Relaxed structures: Tl2AlF5

In Tl2AlF5, a fraction x of the Tl atoms was replaced by Ag. Every composition used one cell of 16 atoms with 4 of these sites, and the atoms and the lattice relaxed.

Tl2AlF5 (I4mm), relaxed in rev-vdW-DF2 (Quantum ESPRESSO) (doubtful):
{"group": "I4mm", "cell": {"a": 6.217, "c": 8.092}, "sites": [["Al", "2a", 0, 0, 0.7843], ["F", "2a", 0, 0, 0.5709], ["F", "8c", 0.1988, 0.1988, 0.8356], ["Tl", "4b", 0, 0.5, 0.0336]]}

Tl2AlF5 (I4mm), relaxed in vdW-DF3-opt1 (Quantum ESPRESSO):
{"group": "I4mm", "cell": {"a": 6.132, "c": 7.893}, "sites": [["Al", "2a", 0, 0, 0.7831], ["F", "2a", 0, 0, 0.5652], ["F", "8c", 0.2008, 0.2008, 0.835], ["Tl", "4b", 0, 0.5, 0.0384]]}

Tl2AlF5 (I4mm), relaxed in r2SCAN+rVV10 (VASP):
{"group": "I4mm", "cell": {"a": 6.095, "c": 7.835}, "sites": [["Al", "2a", 0, 0, 0.7827], ["F", "2a", 0, 0, 0.5648], ["F", "8c", 0.2003, 0.2003, 0.8343], ["Tl", "4b", 0, 0.5, 0.0401]]}

Tl3AgAl2F10 (Pmm2), unstable to distortion according to a learned potential, relaxed in vdW-DF3-opt1 (Quantum ESPRESSO):
{"group": "Pmm2", "cell": {"a": 5.982, "b": 6.275, "c": 7.657}, "sites": [["Ag", "1b", 0, 0.5, 0.0412], ["Al", "1a", 0, 0, 0.2021], ["Al", "1d", 0.5, 0.5, 0.7252], ["F", "1a", 0, 0, 0.4267], ["F", "1d", 0.5, 0.5, 0.9485], ["F", "4i", 0.2052, 0.1964, 0.1489], ["F", "4i", 0.2946, 0.3039, 0.6678], ["Tl", "1b", 0, 0.5, 0.4665], ["Tl", "1c", 0.5, 0, 0.4594], ["Tl", "1c", 0.5, 0, 0.9337]]}

TlAgAlF5 (Imm2), relaxed in rev-vdW-DF2 (Quantum ESPRESSO) (doubtful):
{"group": "Imm2", "cell": {"a": 5.865, "b": 6.334, "c": 7.886}, "sites": [["Ag", "2b", 0, 0.5, 0.0421], ["Al", "2a", 0, 0, 0.2093], ["F", "2a", 0, 0, 0.427], ["F", "8e", 0.2092, 0.1953, 0.1525], ["Tl", "2b", 0, 0.5, 0.4464]]}

TlAgAlF5 (Imm2), relaxed in vdW-DF3-opt1 (Quantum ESPRESSO):
{"group": "Imm2", "cell": {"a": 5.674, "b": 6.287, "c": 7.633}, "sites": [["Ag", "2b", 0, 0.5, 0.032], ["Al", "2a", 0, 0, 0.2118], ["F", "2a", 0, 0, 0.4363], ["F", "8e", 0.2153, 0.1961, 0.1546], ["Tl", "2b", 0, 0.5, 0.4367]]}

TlAgAlF5 (Imm2), relaxed in r2SCAN+rVV10 (VASP):
{"group": "Imm2", "cell": {"a": 5.535, "b": 6.306, "c": 7.303}, "sites": [["Ag", "2b", 0, 0.5, 0.0047], ["Al", "2a", 0, 0, 0.2162], ["F", "2a", 0, 0, 0.4491], ["F", "8e", 0.2192, 0.1941, 0.16], ["Tl", "2b", 0, 0.5, 0.4248]]}

TlAg3Al2F10 (Pmm2), unstable to distortion according to a learned potential, relaxed in vdW-DF3-opt1 (Quantum ESPRESSO):
{"group": "Pmm2", "cell": {"a": 6.294, "b": 6.433, "c": 5.914}, "sites": [["Ag", "1b", 0, 0.5, 0.5761], ["Ag", "1c", 0.5, 0, 0.4401], ["Ag", "1c", 0.5, 0, 0.9408], ["Al", "1a", 0, 0, 0.7612], ["Al", "1d", 0.5, 0.5, 0.3191], ["F", "1a", 0, 0, 0.474], ["F", "1d", 0.5, 0.5, 0.0304], ["F", "4i", 0.1946, 0.1913, 0.8393], ["F", "4i", 0.3039, 0.3097, 0.3893], ["Tl", "1b", 0, 0.5, 0.0737]]}

Ag2AlF5 (I4mm), relaxed in rev-vdW-DF2 (Quantum ESPRESSO) (doubtful):
{"group": "I4mm", "cell": {"a": 6.425, "c": 5.794}, "sites": [["Ag", "4b", 0, 0.5, 0.4693], ["Al", "2a", 0, 0, 0.8013], ["F", "2a", 0, 0, 0.5071], ["F", "8c", 0.1917, 0.1917, 0.8795]]}

Ag2AlF5 (I4mm), relaxed in vdW-DF3-opt1 (Quantum ESPRESSO) (doubtful: this method may have relaxed the cell to another structure than the given one):
{"group": "I4mm", "cell": {"a": 6.186, "c": 5.665}, "sites": [["Ag", "4b", 0, 0.5, 0.0369], ["Al", "2a", 0, 0, 0.7816], ["F", "2a", 0, 0, 0.4818], ["F", "8c", 0.1987, 0.1987, 0.857]]}

Ag2AlF5 (I4mm), relaxed in r2SCAN+rVV10 (VASP) (doubtful: this method may have relaxed the cell to another structure than the given one):
{"group": "I4mm", "cell": {"a": 6.087, "c": 5.677}, "sites": [["Ag", "4b", 0, 0.5, 0.0613], ["Al", "2a", 0, 0, 0.7752], ["F", "2a", 0, 0, 0.4784], ["F", "8c", 0.2004, 0.2004, 0.8472]]}
